Relaxed structures: GaAl2Sb2As

In GaAl2Sb2As, one Sb atom in 8 (next to 1 Al and 3 Ga) was replaced by Si, Se or Te. All runs used one cell of 24 atoms, in which the atoms and the lattice relaxed.

GaAl2Sb2As (P3m1), relaxed in LAK (VASP):
{"group": "P3m1", "cell": {"a": 4.307, "c": 10.55}, "sites": [["Al", "1a", 0, 0, 0.9865], ["Al", "1b", "1/3", "2/3", 0.6799], ["As", "1a", 0, 0, 0.75], ["Ga", "1c", "2/3", "1/3", 0.3331], ["Sb", "1b", "1/3", "2/3", 0.4233], ["Sb", "1c", "2/3", "1/3", 0.0773]]}

Si substituting for Sb (next to 1 Al and 3 Ga) in GaAl2Sb2As (P3m1), 1 in 8, relaxed in PBE (VASP):
{"group": "P3m1", "cell": {"a": 8.472, "c": 10.486}, "sites": [["Al", "1a", 0, 0, 0.3371], ["Al", "1b", "1/3", "2/3", 0.0113], ["Al", "3d", 0.331, 0.1655, 0.0175], ["Al", "3d", 0.5006, 0.0011, 0.3212], ["As", "1b", "1/3", "2/3", 0.2485], ["As", "3d", 0.3307, 0.1654, 0.2536], ["Ga", "1c", "2/3", "1/3", 0.6662], ["Ga", "3d", 0.1532, 0.3064, 0.6614], ["Sb", "1c", "2/3", "1/3", 0.9212], ["Sb", "3d", 0.0055, 0.5027, 0.5777], ["Sb", "3d", 0.1658, 0.3315, 0.9161], ["Si", "1a", 0, 0, 0.5733]]}

Se substituting for Sb (next to 1 Al and 3 Ga) in GaAl2Sb2As (P3m1), 1 in 8, spin-polarized, relaxed in PBE (VASP):
{"group": "P3m1", "cell": {"a": 8.584, "c": 10.43}, "sites": [["Al", "1a", 0, 0, 0.3277], ["Al", "1b", "1/3", "2/3", 0.0077], ["Al", "3d", 0.0006, 0.5003, 0.3164], ["Al", "3d", 0.3307, 0.1654, 0.017], ["As", "1b", "1/3", "2/3", 0.2479], ["As", "3d", 0.3304, 0.1652, 0.2557], ["Ga", "1c", "2/3", "1/3", 0.6724], ["Ga", "3d", 0.1668, 0.3336, 0.6635], ["Sb", "1c", "2/3", "1/3", 0.9294], ["Sb", "3d", 0.165, 0.3299, 0.9206], ["Sb", "3d", 0.5022, 0.0044, 0.574], ["Se", "1a", 0, 0, 0.5735]]}

Te substituting for Sb (next to 1 Al and 3 Ga) in GaAl2Sb2As (P3m1), 1 in 8, relaxed in PBE (VASP):
{"group": "P3m1", "cell": {"a": 8.623, "c": 10.511}, "sites": [["Al", "1a", 0, 0, 0.3126], ["Al", "1b", "1/3", "2/3", 0.013], ["Al", "3d", 0.001, 0.5005, 0.3166], ["Al", "3d", 0.333, 0.1665, 0.0152], ["As", "1b", "1/3", "2/3", 0.2505], ["As", "3d", 0.3333, "1/6", 0.2525], ["Ga", "1c", "2/3", "1/3", 0.6711], ["Ga", "3d", 0.1731, 0.3462, 0.6688], ["Sb", "1c", "2/3", "1/3", 0.9259], ["Sb", "3d", 0.1661, 0.3322, 0.924], ["Sb", "3d", 0.5023, 0.0046, 0.5735], ["Te", "1a", 0, 0, 0.5753]]}
